WSn2S4Se2 (P-6m2)

WSn2S4Se2 was built from WMo2S4Se2 (P-6m2) by replacing Mo by Sn.

Method
We optimised the atoms and lattice with plane-wave r2SCAN+D3(BJ) in VASP, keeping the symmetry. We then ran the hybrid HSE06+D3(BJ) (VASP) and the hybrid TPSSh (VASP) on the result. For comparison we relaxed it with rev-vdW-DF2 (VASP).

Computing times, on virtual CPUs of a shared Intel Xeon server
Method | k-points | One run
r2SCAN+D3(BJ) (VASP) | 11×11×2 | not given
r2SCAN+D3(BJ) (GPAW) | 11×11×2 | 4.5 min on 4 CPUs
rev-vdW-DF2 (VASP) | 11×11×2 | not given
HSE06+D3(BJ) (VASP) | 6×6×1 | not given
TPSSh (VASP) | 5×5×1 | not given
One run is the wall time to compute the 9-atom cell from scratch, at fixed geometry with those k-points, plus any analysis of its bands, orbitals and charges, which differs between methods. Semilocal runs correct the energies, forces and stresses of TPSSh (VASP) for a coarse k-mesh, and a single run's time leaves them out.

A machine-learned potential finds that this structure, once disturbed, distorts and gains at least 173 meV per atom. The TPSSh k-mesh misses a band edge, which was reached by a step of 0.37 eV along the r2SCAN+D3(BJ) bands. Spin-orbit coupling is left out of the properties listed below, though the crystal holds W. The formation energy's elemental references include the S8 molecule. TPSSh is a global hybrid on the meta-GGA TPSS.

Structure
data_WSn2S4Se2
_symmetry_space_group_name_H-M 'P-6m2'
_symmetry_Int_Tables_number 187
_cell_length_a 3.483
_cell_length_b 3.483
_cell_length_c 19.4
_cell_angle_alpha 90
_cell_angle_beta 90
_cell_angle_gamma 120
loop_
_atom_site_label
_atom_site_fract_x
_atom_site_fract_y
_atom_site_fract_z
S1 0.6667 0.3333 0.2382
S2 0.6667 0.3333 0.4043
Se1 0 0 0.0827
Sn1 0 0 0.3214
W1 0.6667 0.3333 0

Sn has 6 S at 2.57 to 2.58 Å; W has 6 Se at 2.57 Å.

Properties
Property | Method and value
Band gap (eV) | r2SCAN+D3(BJ) gives 0.00, HSE06+D3(BJ) gives 0.36, rev-vdW-DF2 gives 0.00, TPSSh gives 0.36
Formation energy (eV/atom) | r2SCAN+D3(BJ) gives −0.334, rev-vdW-DF2 gives −0.294
Volume per atom (Å³) | r2SCAN+D3(BJ) gives 22.64, rev-vdW-DF2 gives 22.69

It has no band gap in r2SCAN+D3(BJ).